Crystal record: InB2P3 (I-4m2)

This crystal was modelled from InAl2P3 (I-4m2; itself made from AlP by substitution) by replacing Al by B.

How was it computed?
We optimised the atoms and lattice with plane-wave PBEsol in VASP, keeping the symmetry. We then ran r2SCAN (GPAW) on the result. For comparison we relaxed it with the machine-learned potential PET-OMAD-S.

Computing times, on virtual CPUs of a shared server
Method | k-points | One run
PBEsol (VASP) | 9×9×9 | not given
r2SCAN (GPAW) | 9×9×9 | 19 min on 2 CPUs
PET-OMAD-S | n/a | under 1 s on 1 CPU
One run is the wall time to compute the 6-atom cell from scratch, at fixed geometry with those k-points, plus any analysis of its bands, orbitals and charges, which differs between methods.

The density of states is a broadened average over interpolated bands, and can be 20% or more from the value at the Fermi level itself. The orbitals' densities at the program's own Fermi level add up to more than the PBEsol density of states. Two such values in three are over 10% too low, and some by half. The formation energy's elemental references include orthorhombic P. The hardness isn't simulated, but is estimated as 0.151 times the shear modulus, by Teter's empirical rule. In tests on known covalent crystals, that was typically within 20% of the measured hardness, and at times 50% off. It leaves out the hardening of real samples by alloying, dopants and other defects.

Where are the atoms?
The crystal is tetragonal, I-4m2 (No. 119), with a = 3.420 Å, c = 15.705 Å. Its sites are B 4e (0, 0, 0.1801); P 2c (0, 1/2, 1/4), 4f (1/2, 0, 0.1133); In 2b (0, 0, 1/2).

What does the calculation predict?
Property | PBEsol | PET-OMAD-S | r2SCAN
Band gap (eV) | 0.00 | n/a | 0.14
Formation energy (eV/atom) | −0.048 | −0.075 | n/a
Volume per atom (Å³) | 15.31 | 15.28 | n/a
Bulk modulus (GPa) | 120 | 116 | n/a
Vickers hardness estimate (GPa) | 10.9 | 9.4 | n/a
Density of states at E_F (states/eV per atom) | 0.06 | n/a | n/a
Shear modulus (GPa) | 72 | 62 | n/a
Debye temperature from elasticity (K) | 554 | 516 | n/a
Highest phonon at Γ (cm⁻¹) | 689 | 699 | n/a

It has no band gap in PBEsol.

What is known of its stability?
At 0 K, PBEsol finds no imaginary vibration at the zone centre.